Relaxed structures: Ni4SnSiO8

Hydrostatic pressure was applied to Ni4SnSiO8. The atoms and the lattice relaxed at each pressure.

Ni4SnSiO8 (F-43m), spin-polarized, relaxed in LDA+U (VASP):
{"group": "F-43m", "cell": {"a": 8.132}, "sites": [["Ni", "16e", 0.1237, 0.1237, 0.3763], ["O", "16e", 0.1309, 0.1309, 0.6309], ["O", "16e", 0.1371, 0.1371, 0.1371], ["Si", "4d", 0.25, 0.25, 0.75], ["Sn", "4a", 0, 0, 0]]}

Ni4SnSiO8 (F-43m), at 2 GPa, spin-polarized, relaxed in HSE06 (our DFT code):
{"group": "F-43m", "cell": {"a": 8.279}, "sites": [["Ni", "16e", 0.124, 0.124, 0.376], ["O", "16e", 0.1337, 0.1337, 0.6337], ["O", "16e", 0.1347, 0.1347, 0.1347], ["Si", "4d", 0.25, 0.25, 0.75], ["Sn", "4a", 0, 0, 0]]}

Ni4SnSiO8 (F-43m), at 2 GPa, spin-polarized, relaxed in PBEsol (our DFT code):
{"group": "F-43m", "cell": {"a": 8.242}, "sites": [["Ni", "16e", 0.1233, 0.1233, 0.3767], ["O", "16e", 0.1327, 0.1327, 0.6327], ["O", "16e", 0.1371, 0.1371, 0.1371], ["Si", "4d", 0.25, 0.25, 0.75], ["Sn", "4a", 0, 0, 0]]}

Ni4SnSiO8 (F-43m), at 2 GPa, spin-polarized, relaxed in r2SCAN (our DFT code):
{"group": "F-43m", "cell": {"a": 8.272}, "sites": [["Ni", "16e", 0.1236, 0.1236, 0.3764], ["O", "16e", 0.1336, 0.1336, 0.6336], ["O", "16e", 0.1355, 0.1355, 0.1355], ["Si", "4d", 0.25, 0.25, 0.75], ["Sn", "4a", 0, 0, 0]]}

Ni4SnSiO8 (F-43m), at 2 GPa, spin-polarized, relaxed in LDA+U (VASP):
{"group": "F-43m", "cell": {"a": 8.106}, "sites": [["Ni", "16e", 0.1236, 0.1236, 0.3764], ["O", "16e", 0.1308, 0.1308, 0.6308], ["O", "16e", 0.1372, 0.1372, 0.1372], ["Si", "4d", 0.25, 0.25, 0.75], ["Sn", "4a", 0, 0, 0]]}

Ni4SnSiO8 (F-43m), at 2 GPa, spin-polarized, relaxed in r2SCAN+rVV10 (our DFT code):
{"group": "F-43m", "cell": {"a": 8.25}, "sites": [["Ni", "16e", 0.1235, 0.1235, 0.3765], ["O", "16e", 0.1334, 0.1334, 0.6334], ["O", "16e", 0.1357, 0.1357, 0.1357], ["Si", "4d", 0.25, 0.25, 0.75], ["Sn", "4a", 0, 0, 0]]}

Ni4SnSiO8 (F-43m), at 4 GPa, spin-polarized, relaxed in HSE06 (our DFT code):
{"group": "F-43m", "cell": {"a": 8.253}, "sites": [["Ni", "16e", 0.1239, 0.1239, 0.3761], ["O", "16e", 0.1336, 0.1336, 0.6336], ["O", "16e", 0.1348, 0.1348, 0.1348], ["Si", "4d", 0.25, 0.25, 0.75], ["Sn", "4a", 0, 0, 0]]}

Ni4SnSiO8 (F-43m), at 4 GPa, spin-polarized, relaxed in PBEsol (our DFT code):
{"group": "F-43m", "cell": {"a": 8.216}, "sites": [["Ni", "16e", 0.1231, 0.1231, 0.3769], ["O", "16e", 0.1325, 0.1325, 0.6325], ["O", "16e", 0.1372, 0.1372, 0.1372], ["Si", "4d", 0.25, 0.25, 0.75], ["Sn", "4a", 0, 0, 0]]}

Ni4SnSiO8 (F-43m), at 4 GPa, spin-polarized, relaxed in r2SCAN (our DFT code):
{"group": "F-43m", "cell": {"a": 8.246}, "sites": [["Ni", "16e", 0.1235, 0.1235, 0.3765], ["O", "16e", 0.1334, 0.1334, 0.6334], ["O", "16e", 0.1356, 0.1356, 0.1356], ["Si", "4d", 0.25, 0.25, 0.75], ["Sn", "4a", 0, 0, 0]]}

Ni4SnSiO8 (F-43m), at 4 GPa, spin-polarized, relaxed in LDA+U (VASP):
{"group": "F-43m", "cell": {"a": 8.082}, "sites": [["Ni", "16e", 0.1235, 0.1235, 0.3765], ["O", "16e", 0.1307, 0.1307, 0.6307], ["O", "16e", 0.1373, 0.1373, 0.1373], ["Si", "4d", 0.25, 0.25, 0.75], ["Sn", "4a", 0, 0, 0]]}

Ni4SnSiO8 (F-43m), at 4 GPa, spin-polarized, relaxed in r2SCAN+rVV10 (our DFT code):
{"group": "F-43m", "cell": {"a": 8.225}, "sites": [["Ni", "16e", 0.1233, 0.1233, 0.3767], ["O", "16e", 0.1333, 0.1333, 0.6333], ["O", "16e", 0.1358, 0.1358, 0.1358], ["Si", "4d", 0.25, 0.25, 0.75], ["Sn", "4a", 0, 0, 0]]}

Ni4SnSiO8 (F-43m), at 8 GPa, spin-polarized, relaxed in HSE06 (our DFT code):
{"group": "F-43m", "cell": {"a": 8.203}, "sites": [["Ni", "16e", 0.1236, 0.1236, 0.3764], ["O", "16e", 0.1333, 0.1333, 0.6333], ["O", "16e", 0.135, 0.135, 0.135], ["Si", "4d", 0.25, 0.25, 0.75], ["Sn", "4a", 0, 0, 0]]}

Ni4SnSiO8 (F-43m), at 8 GPa, spin-polarized, relaxed in PBEsol (our DFT code):
{"group": "F-43m", "cell": {"a": 8.166}, "sites": [["Ni", "16e", 0.1228, 0.1228, 0.3772], ["O", "16e", 0.1323, 0.1323, 0.6323], ["O", "16e", 0.1373, 0.1373, 0.1373], ["Si", "4d", 0.25, 0.25, 0.75], ["Sn", "4a", 0, 0, 0]]}

Ni4SnSiO8 (F-43m), at 8 GPa, spin-polarized, relaxed in r2SCAN (our DFT code):
{"group": "F-43m", "cell": {"a": 8.197}, "sites": [["Ni", "16e", 0.1232, 0.1232, 0.3768], ["O", "16e", 0.1332, 0.1332, 0.6332], ["O", "16e", 0.1358, 0.1358, 0.1358], ["Si", "4d", 0.25, 0.25, 0.75], ["Sn", "4a", 0, 0, 0]]}

Ni4SnSiO8 (F-43m), at 8 GPa, spin-polarized, relaxed in LDA+U (VASP):
{"group": "F-43m", "cell": {"a": 8.036}, "sites": [["Ni", "16e", 0.1232, 0.1232, 0.3768], ["O", "16e", 0.1305, 0.1305, 0.6305], ["O", "16e", 0.1375, 0.1375, 0.1375], ["Si", "4d", 0.25, 0.25, 0.75], ["Sn", "4a", 0, 0, 0]]}

Ni4SnSiO8 (F-43m), at 8 GPa, spin-polarized, relaxed in r2SCAN+rVV10 (our DFT code):
{"group": "F-43m", "cell": {"a": 8.177}, "sites": [["Ni", "16e", 0.1231, 0.1231, 0.3769], ["O", "16e", 0.133, 0.133, 0.633], ["O", "16e", 0.1359, 0.1359, 0.1359], ["Si", "4d", 0.25, 0.25, 0.75], ["Sn", "4a", 0, 0, 0]]}
